Relaxed structures: VNbO4

A uniaxial stress strained VNbO4 along [010]. Positive strain is tensile. Indices refer to the conventional cell of the ordered crystal (Pmma). The atoms and the rest of the lattice relaxed, so that the only stress is the imposed one.

VNbO4 (Pmma), -3% uniaxial strain along [010], spin-polarized, relaxed in PBE:
{"group": "Pmma", "cell": {"a": 6.104, "b": 3.853, "c": 9.071}, "sites": [["Nb", "2e", 0.25, 0, 0.1249], ["O", "2a", 0, 0, 0], ["O", "2d", 0, 0.5, 0.5], ["O", "2e", 0.25, 0, 0.3416], ["O", "2f", 0.25, 0.5, 0.1723], ["V", "2f", 0.25, 0.5, 0.398]]}

VNbO4 (Pmma), -1.5% uniaxial strain along [010], spin-polarized, relaxed in PBE:
{"group": "Pmma", "cell": {"a": 6.127, "b": 3.912, "c": 8.933}, "sites": [["Nb", "2e", 0.25, 0, 0.126], ["O", "2a", 0, 0, 0], ["O", "2d", 0, 0.5, 0.5], ["O", "2e", 0.25, 0, 0.3438], ["O", "2f", 0.25, 0.5, 0.1697], ["V", "2f", 0.25, 0.5, 0.3974]]}

VNbO4 (Pmma), +1.5% uniaxial strain along [010], spin-polarized, relaxed in PBE:
{"group": "Pmma", "cell": {"a": 6.185, "b": 4.031, "c": 8.66}, "sites": [["Nb", "2e", 0.25, 0, 0.1275], ["O", "2a", 0, 0, 0], ["O", "2d", 0, 0.5, 0.5], ["O", "2e", 0.25, 0, 0.3488], ["O", "2f", 0.25, 0.5, 0.1666], ["V", "2f", 0.25, 0.5, 0.397]]}

VNbO4 (Pmma), +3% uniaxial strain along [010], spin-polarized, relaxed in PBE:
{"group": "Pmma", "cell": {"a": 6.224, "b": 4.091, "c": 8.511}, "sites": [["Nb", "2e", 0.25, 0, 0.1281], ["O", "2a", 0, 0, 0], ["O", "2d", 0, 0.5, 0.5], ["O", "2e", 0.25, 0, 0.3519], ["O", "2f", 0.25, 0.5, 0.1654], ["V", "2f", 0.25, 0.5, 0.3971]]}

VNbO4 (Pmma), +3% uniaxial strain along [010], other dimensions held, spin-polarized, relaxed in PBE:
{"group": "Pmma", "cell": {"a": 6.155, "b": 4.091, "c": 8.799}, "sites": [["Nb", "2e", 0.25, 0, 0.1281], ["O", "2a", 0, 0, 0], ["O", "2d", 0, 0.5, 0.5], ["O", "2e", 0.25, 0, 0.3457], ["O", "2f", 0.25, 0.5, 0.1682], ["V", "2f", 0.25, 0.5, 0.3952]]}
